Relaxed structures: Ir5Co7

One point defect at a time was put into Ir5Co7: Co vacancy (site 4 of 7); Ir vacancy (site 1 of 5). The perfect cell has 48 atoms. Its lattice was held, and the atoms relaxed.

Ir5Co7 (Pmm2), spin-polarized, relaxed in r2SCAN:
{"group": "Pmm2", "cell": {"a": 2.666, "b": 4.186, "c": 13.415}, "sites": [["Co", "1a", 0, 0, 0.2258], ["Co", "1a", 0, 0, 0.5473], ["Co", "1a", 0, 0, 0.9023], ["Co", "1c", 0.5, 0, 0.0597], ["Co", "1c", 0.5, 0, 0.3815], ["Co", "1d", 0.5, 0.5, 0.272], ["Co", "1d", 0.5, 0.5, 0.949], ["Ir", "1b", 0, 0.5, 0.1103], ["Ir", "1b", 0, 0.5, 0.4341], ["Ir", "1b", 0, 0.5, 0.7871], ["Ir", "1c", 0.5, 0, 0.7254], ["Ir", "1d", 0.5, 0.5, 0.6055]]}

Ir5Co7 (Pmm2), spin-polarized, relaxed in PBEsol:
{"group": "Pmm2", "cell": {"a": 2.631, "b": 4.141, "c": 13.367}, "sites": [["Co", "1a", 0, 0, 0.2242], ["Co", "1a", 0, 0, 0.5478], ["Co", "1a", 0, 0, 0.9014], ["Co", "1c", 0.5, 0, 0.059], ["Co", "1c", 0.5, 0, 0.3814], ["Co", "1d", 0.5, 0.5, 0.2727], ["Co", "1d", 0.5, 0.5, 0.95], ["Ir", "1b", 0, 0.5, 0.1107], ["Ir", "1b", 0, 0.5, 0.4338], ["Ir", "1b", 0, 0.5, 0.7893], ["Ir", "1c", 0.5, 0, 0.7245], ["Ir", "1d", 0.5, 0.5, 0.605]]}

A neutral Co vacancy (site 4 of 7) in Ir5Co7 (Pmm2), 48-atom cell, spin-polarized, relaxed in r2SCAN:
{"group": "Fmm2", "cell": {"a": 8.373, "b": 10.664, "c": 26.83}, "sites": [["Co", "4a", 0, 0, 0.0955], ["Co", "4a", 0, 0, 0.5947], ["Co", "4a", 0, 0, 0.9338], ["Co", "8b", 0.25, 0.25, 0.1505], ["Co", "8b", 0.25, 0.25, 0.4891], ["Co", "8c", 0, 0.1206, 0.0119], ["Co", "8c", 0, 0.1238, 0.6734], ["Co", "8c", 0, 0.1245, 0.1742], ["Co", "8c", 0, 0.1259, 0.8525], ["Co", "8c", 0, 0.1261, 0.3518], ["Co", "8c", 0, 0.1281, 0.508], ["Co", "8c", 0, 0.2433, 0.9328], ["Co", "8c", 0, 0.2493, 0.0944], ["Co", "8d", 0.2435, 0, 0.4892], ["Co", "8d", 0.249, 0, 0.1506], ["Ir", "4a", 0, 0, 0.2629], ["Ir", "4a", 0, 0, 0.7625], ["Ir", "8b", 0.25, 0.25, 0.3229], ["Ir", "8c", 0, 0.2499, 0.7627], ["Ir", "8d", 0.2495, 0, 0.8231], ["Ir", "16e", 0.2453, 0.1225, 0.409], ["Ir", "16e", 0.2493, 0.1249, 0.5698], ["Ir", "16e", 0.2499, 0.1252, 0.7318]]}

A neutral Co vacancy (site 4 of 7) in Ir5Co7 (Pmm2), 48-atom cell, spin-polarized, relaxed in PBEsol:
{"group": "Fmm2", "cell": {"a": 8.283, "b": 10.524, "c": 26.733}, "sites": [["Co", "4a", 0, 0, 0.0956], ["Co", "4a", 0, 0, 0.5951], ["Co", "4a", 0, 0, 0.9338], ["Co", "8b", 0.25, 0.25, 0.1499], ["Co", "8b", 0.25, 0.25, 0.4883], ["Co", "8c", 0, 0.1225, 0.5104], ["Co", "8c", 0, 0.1234, 0.013], ["Co", "8c", 0, 0.1247, 0.6742], ["Co", "8c", 0, 0.1248, 0.852], ["Co", "8c", 0, 0.1253, 0.1744], ["Co", "8c", 0, 0.1264, 0.3513], ["Co", "8c", 0, 0.2439, 0.9333], ["Co", "8c", 0, 0.2498, 0.5948], ["Co", "8d", 0.2462, 0, 0.9885], ["Co", "8d", 0.2499, 0, 0.15], ["Ir", "4a", 0, 0, 0.2629], ["Ir", "4a", 0, 0, 0.7632], ["Ir", "8b", 0.25, 0.25, 0.323], ["Ir", "8c", 0, 0.2499, 0.2633], ["Ir", "8d", 0.2487, 0, 0.3233], ["Ir", "16e", 0.2452, 0.1228, 0.4091], ["Ir", "16e", 0.2488, 0.1251, 0.5694], ["Ir", "16e", 0.2498, 0.1251, 0.7305]]}

A neutral Ir vacancy (site 1 of 5) in Ir5Co7 (Pmm2), 48-atom cell, spin-polarized, relaxed in r2SCAN:
{"group": "Fmm2", "cell": {"a": 8.373, "b": 10.664, "c": 26.83}, "sites": [["Co", "8b", 0.25, 0.25, 0.1373], ["Co", "8b", 0.25, 0.25, 0.2978], ["Co", "8b", 0.25, 0.25, 0.477], ["Co", "8c", 0, 0.1183, 0.2729], ["Co", "8c", 0, 0.1232, 0.6147], ["Co", "8c", 0, 0.1234, 0.1177], ["Co", "8c", 0, 0.1238, 0.7756], ["Co", "8d", 0.2445, 0, 0.1365], ["Co", "8d", 0.2478, 0, 0.798], ["Co", "8d", 0.2496, 0, 0.9766], ["Co", "16e", 0.2412, 0.1207, 0.2183], ["Co", "16e", 0.2495, 0.125, 0.5596], ["Ir", "4a", 0, 0, 0.0342], ["Ir", "4a", 0, 0, 0.356], ["Ir", "4a", 0, 0, 0.533], ["Ir", "4a", 0, 0, 0.6955], ["Ir", "4a", 0, 0, 0.8572], ["Ir", "8c", 0, 0.1253, 0.9476], ["Ir", "8c", 0, 0.1254, 0.4475], ["Ir", "8c", 0, 0.2488, 0.6961], ["Ir", "8c", 0, 0.2494, 0.0342], ["Ir", "8c", 0, 0.2497, 0.3555], ["Ir", "16e", 0.2498, 0.1254, 0.387]]}

A neutral Ir vacancy (site 1 of 5) in Ir5Co7 (Pmm2), 48-atom cell, spin-polarized, relaxed in PBEsol:
{"group": "Fmm2", "cell": {"a": 8.283, "b": 10.524, "c": 26.733}, "sites": [["Co", "8b", 0.25, 0.25, 0.1386], ["Co", "8b", 0.25, 0.25, 0.2986], ["Co", "8b", 0.25, 0.25, 0.4766], ["Co", "8c", 0, 0.1221, 0.2728], ["Co", "8c", 0, 0.1221, 0.1159], ["Co", "8c", 0, 0.1229, 0.6137], ["Co", "8c", 0, 0.1251, 0.7748], ["Co", "8d", 0.2469, 0, 0.139], ["Co", "8d", 0.2494, 0, 0.2986], ["Co", "8d", 0.2496, 0, 0.9761], ["Co", "16e", 0.2456, 0.1224, 0.2197], ["Co", "16e", 0.2497, 0.1245, 0.06], ["Ir", "4a", 0, 0, 0.0336], ["Ir", "4a", 0, 0, 0.3545], ["Ir", "4a", 0, 0, 0.533], ["Ir", "4a", 0, 0, 0.6946], ["Ir", "4a", 0, 0, 0.8552], ["Ir", "8c", 0, 0.1251, 0.4477], ["Ir", "8c", 0, 0.1252, 0.9474], ["Ir", "8c", 0, 0.2493, 0.1948], ["Ir", "8c", 0, 0.2495, 0.034], ["Ir", "8c", 0, 0.2496, 0.3545], ["Ir", "16e", 0.2498, 0.1252, 0.3875]]}
